Computed properties of Sn2CuO2Cl2 (C2/m)

Sn2CuO2Cl2 was derived from Sn2ZnO2Cl2 (C2/m) by replacing Zn by Cu.

Method
We optimised the atoms and lattice with plane-wave r2SCAN+rVV10, keeping the symmetry. We then ran the hybrid HSE06 on the result. For comparison we relaxed it with rVV10.

Computing times, on virtual CPUs of a shared AMD EPYC server
Method | k-points | One run
r2SCAN+rVV10 | 11×11×11 | 1.9 min on 4 CPUs
rVV10 | 11×11×11 | 2.8 min on 2 CPUs
r2SCAN | 11×11×11 | 93 s on 4 CPUs
HSE06 | 6×6×6 | 62 s on 6 CPUs
HISS | 6×6×6 | 69 s on 6 CPUs
One run is the wall time to compute the 7-atom cell from scratch, at fixed geometry with those k-points, plus any analysis of its bands, orbitals and charges, which differs between methods.

A machine-learned potential finds that this structure, once disturbed, distorts and gains at least 7 meV per atom. Bulk Sn2CuO2Cl2 was computed with parallel spins. At its relaxed geometry under rVV10, the lower of two antiparallel starts ends within 15 meV per magnetic atom, so the true order is left open. That test may not hold for r2SCAN+rVV10, which finds much larger moments.

Properties
Property | Method and value
Band gap (eV) | r2SCAN+rVV10 gives 0.10, HSE06 gives 1.36, rVV10 gives 0.00
Formation energy (eV/atom) | r2SCAN+rVV10 gives −1.185, rVV10 gives −1.176
Spin moment per atom (μB) | r2SCAN+rVV10 gives 0.14, HSE06 gives 0.14, rVV10 gives 0.13
Volume per atom (Å³) | r2SCAN+rVV10 gives 18.70, rVV10 gives 19.20

The r2SCAN+rVV10 gap is so narrow that the bands may be crossed or inverted. The hybrid HISS in a DFT program disagrees on the band gap, giving 1.98 eV.

Stability
At 0 K, r2SCAN+rVV10 finds no imaginary vibration at the zone centre.

Structure
The crystal is monoclinic (C2/m). Its primitive cell in extended XYZ format, in Å:
7
Lattice="0 -3.5843 0 -5.6957 1.7921 0.0566 -1.509 1.7921 -6.3972" pbc="T T T"
O -5.317 0 -6
O -1.887 0 -0.341
Cl -5.392 0 -1.701
Cl -1.812 0 -4.64
Cu 0 0 0
Sn -2.608 -1.792 -1.47
Sn -4.596 1.792 -4.871